Relaxed structures: AlBNAs

A uniaxial stress strained AlBNAs along [11-20]. Positive strain is tensile. Indices refer to the conventional cell of the ordered crystal (P-6m2). The atoms and the rest of the lattice relaxed, so that the only stress is the imposed one.

AlBNAs (P-6m2), unstable to distortion according to a learned potential, relaxed in PBE+D3(BJ) (GPAW):
{"group": "P-6m2", "cell": {"a": 3.257, "c": 6.483}, "sites": [["Al", "1a", 0, 0, 0], ["As", "1d", "1/3", "2/3", 0.5], ["B", "1b", 0, 0, 0.5], ["N", "1e", "2/3", "1/3", 0]]}

AlBNAs (P-6m2), -2% uniaxial strain along [11-20], relaxed in PBE+D3(BJ) (GPAW):
{"group": "Amm2", "cell": {"a": 6.485, "b": 3.192, "c": 5.684}, "sites": [["Al", "2a", 0, 0, 0.0011], ["As", "2b", 0.5, 0, 0.6687], ["B", "2b", 0.5, 0, 0.9989], ["N", "2a", 0, 0, 0.3314]]}

AlBNAs (P-6m2), -1% uniaxial strain along [11-20], relaxed in PBE+D3(BJ) (GPAW):
{"group": "Amm2", "cell": {"a": 6.485, "b": 3.225, "c": 5.663}, "sites": [["Al", "2a", 0, 0, 0.0005], ["As", "2b", 0.5, 0, 0.6677], ["B", "2b", 0.5, 0, 0.9995], ["N", "2a", 0, 0, 0.3323]]}

AlBNAs (P-6m2), +1% uniaxial strain along [11-20], relaxed in PBE+D3(BJ) (GPAW):
{"group": "Amm2", "cell": {"a": 6.477, "b": 3.29, "c": 5.622}, "sites": [["Al", "2a", 0, 0, 0.0004], ["As", "2b", 0.5, 0, 0.3344], ["B", "2b", 0.5, 0, 0.9995], ["N", "2a", 0, 0, 0.6656]]}

AlBNAs (P-6m2), +2% uniaxial strain along [11-20], relaxed in PBE+D3(BJ) (GPAW):
{"group": "Amm2", "cell": {"a": 6.471, "b": 3.323, "c": 5.601}, "sites": [["Al", "2a", 0, 0, 0.0008], ["As", "2b", 0.5, 0, 0.3355], ["B", "2b", 0.5, 0, 0.9991], ["N", "2a", 0, 0, 0.6646]]}

AlBNAs (P-6m2), +2% uniaxial strain along [11-20], other dimensions held, relaxed in PBE+D3(BJ) (GPAW):
{"group": "Amm2", "cell": {"a": 6.483, "b": 3.323, "c": 5.642}, "sites": [["Al", "2a", 0, 0, 0.0005], ["As", "2b", 0.5, 0, 0.3349], ["B", "2b", 0.5, 0, 0.9994], ["N", "2a", 0, 0, 0.6652]]}
